Relaxed structures: HfZrInAl

One point defect at a time was put into HfZrInAl: In-on-Al antisite; Zr-on-Hf antisite; Hf interstitial. The perfect cell has 32 atoms. Its lattice was held, and the atoms relaxed.

A neutral In-on-Al antisite in HfZrInAl (P4mm), 32-atom cell, relaxed in r2SCAN:
{"group": "I4mm", "cell": {"a": 8.638, "c": 17.374}, "sites": [["Al", "2a", 0, 0, 0.8871], ["Al", "4b", 0, 0.5, 0.3872], ["Al", "8c", 0.2475, 0.2475, 0.8872], ["Hf", "8d", 0, 0.2491, 0.0018], ["Hf", "8d", 0, 0.2534, 0.5029], ["In", "2a", 0, 0, 0.1354], ["In", "2a", 0, 0, 0.3866], ["In", "2a", 0, 0, 0.6341], ["In", "4b", 0, 0.5, 0.1347], ["In", "8c", 0.25, 0.25, 0.1347], ["Zr", "8d", 0, 0.2491, 0.7695], ["Zr", "8d", 0, 0.2534, 0.2684]]}

A neutral In-on-Al antisite in HfZrInAl (P4mm), 32-atom cell, relaxed in PBEsol:
{"group": "I4mm", "cell": {"a": 8.571, "c": 17.215}, "sites": [["Al", "2a", 0, 0, 0.8869], ["Al", "4b", 0, 0.5, 0.387], ["Al", "8c", 0.2477, 0.2477, 0.8869], ["Hf", "8d", 0, 0.249, 0.0021], ["Hf", "8d", 0, 0.2536, 0.5031], ["In", "2a", 0, 0, 0.1358], ["In", "2a", 0, 0, 0.3863], ["In", "2a", 0, 0, 0.6342], ["In", "4b", 0, 0.5, 0.135], ["In", "8c", 0.25, 0.25, 0.135], ["Zr", "8d", 0, 0.249, 0.7692], ["Zr", "8d", 0, 0.2536, 0.2681]]}

A neutral Zr-on-Hf antisite in HfZrInAl (P4mm), 32-atom cell, relaxed in r2SCAN:
{"group": "I4mm", "cell": {"a": 8.638, "c": 17.374}, "sites": [["Al", "8d", 0, 0.2505, 0.3869], ["Al", "8d", 0, 0.2518, 0.887], ["Hf", "2a", 0, 0, 0.5009], ["Hf", "4b", 0, 0.5, 0.0015], ["Hf", "8c", 0.2488, 0.2488, 0.5012], ["In", "8d", 0, 0.2495, 0.6349], ["In", "8d", 0, 0.2506, 0.1348], ["Zr", "2a", 0, 0, 0.0015], ["Zr", "2a", 0, 0, 0.2697], ["Zr", "2a", 0, 0, 0.7711], ["Zr", "4b", 0, 0.5, 0.2697], ["Zr", "8c", 0.2499, 0.2499, 0.2701]]}

A neutral Zr-on-Hf antisite in HfZrInAl (P4mm), 32-atom cell, relaxed in PBEsol:
{"group": "I4mm", "cell": {"a": 8.571, "c": 17.215}, "sites": [["Al", "8d", 0, 0.2504, 0.3867], ["Al", "8d", 0, 0.2514, 0.8868], ["Hf", "2a", 0, 0, 0.5013], ["Hf", "4b", 0, 0.5, 0.0017], ["Hf", "8c", 0.2489, 0.2489, 0.5015], ["In", "8d", 0, 0.2495, 0.6352], ["In", "8d", 0, 0.2505, 0.135], ["Zr", "2a", 0, 0, 0.0018], ["Zr", "2a", 0, 0, 0.2693], ["Zr", "2a", 0, 0, 0.7707], ["Zr", "4b", 0, 0.5, 0.2695], ["Zr", "8c", 0.2499, 0.2499, 0.2697]]}

A neutral Hf interstitial in HfZrInAl (P4mm), 32-atom cell, relaxed in r2SCAN:
33
Lattice="-6.1083 6.1083 0 6.1083 6.1083 0 0 -6.1083 -8.6871" pbc="T T T"
Hf 0.011 6.062 -8.685
Hf -2.94 -2.978 -8.622
Hf -2.94 2.886 -8.622
Hf -0.219 -0.046 -8.541
Al -1.043 -2.077 -6.724
Al 1.586 -1.679 -6.733
Al 4.629 1.44 -6.73
Al -4.751 1.621 -6.741
Al 1.586 1.587 -6.733
Al -1.043 1.985 -6.724
Al 1.357 4.395 -6.741
Al -1.479 4.576 -6.73
Hf -2.643 -0.046 -6.646
Zr -0.19 -0.046 -4.84
Zr -2.937 2.888 -4.789
Zr 3.172 3.127 -4.789
Zr 3.031 -0.046 -4.706
Zr 0.019 6.062 -4.738
Zr -5.989 2.931 -4.504
Zr 0.119 3.085 -4.504
Zr 2.873 6.062 -4.191
In 1.536 1.5 -2.49
In -4.572 4.515 -2.49
In -1.506 4.531 -2.377
In -1.506 7.593 -2.377
In -1.501 1.493 -2.311
In 4.607 4.523 -2.311
In 1.532 4.513 -2.189
In 1.532 7.611 -2.189
Hf -3.228 6.062 -0.49
Hf 0.112 2.934 -0.215
Hf 0.112 9.19 -0.215
Hf 3.035 6.062 -0.015

A neutral Hf interstitial in HfZrInAl (P4mm), 32-atom cell, relaxed in PBEsol:
33
Lattice="-6.0604 6.0604 0 6.0604 6.0604 0 0 -6.0604 -8.6076" pbc="T T T"
Hf -2.91 -2.965 -8.556
Hf -2.91 2.873 -8.555
Hf -0.216 -0.046 -8.475
Al -1.021 -2.081 -6.659
Al 1.585 -1.66 -6.666
Al 4.581 1.415 -6.663
Al -4.699 1.578 -6.674
Al 1.585 1.568 -6.666
Al -1.021 1.99 -6.659
Al 1.361 4.39 -6.674
Al -1.48 4.553 -6.663
Hf -2.572 -0.046 -6.588
Zr -0.192 -0.046 -4.781
Zr 3.001 -0.046 -4.652
Zr -2.906 2.874 -4.731
Zr 3.155 3.095 -4.731
Zr -0.012 6.015 -4.665
Zr -5.932 2.898 -4.457
Zr 0.129 3.071 -4.457
Zr 2.816 6.014 -4.184
In 1.526 1.485 -2.476
In -4.534 4.483 -2.476
In -1.498 1.478 -2.308
In -1.502 4.498 -2.349
In 4.562 4.491 -2.308
In -1.502 7.531 -2.349
In 1.52 4.48 -2.17
In 1.52 7.549 -2.17
Hf -3.235 6.014 -0.458
Hf 0.12 2.901 -0.22
Hf 0.12 9.128 -0.219
Hf 3.005 6.014 -0.024
Hf -0.02 12.075 -0.026
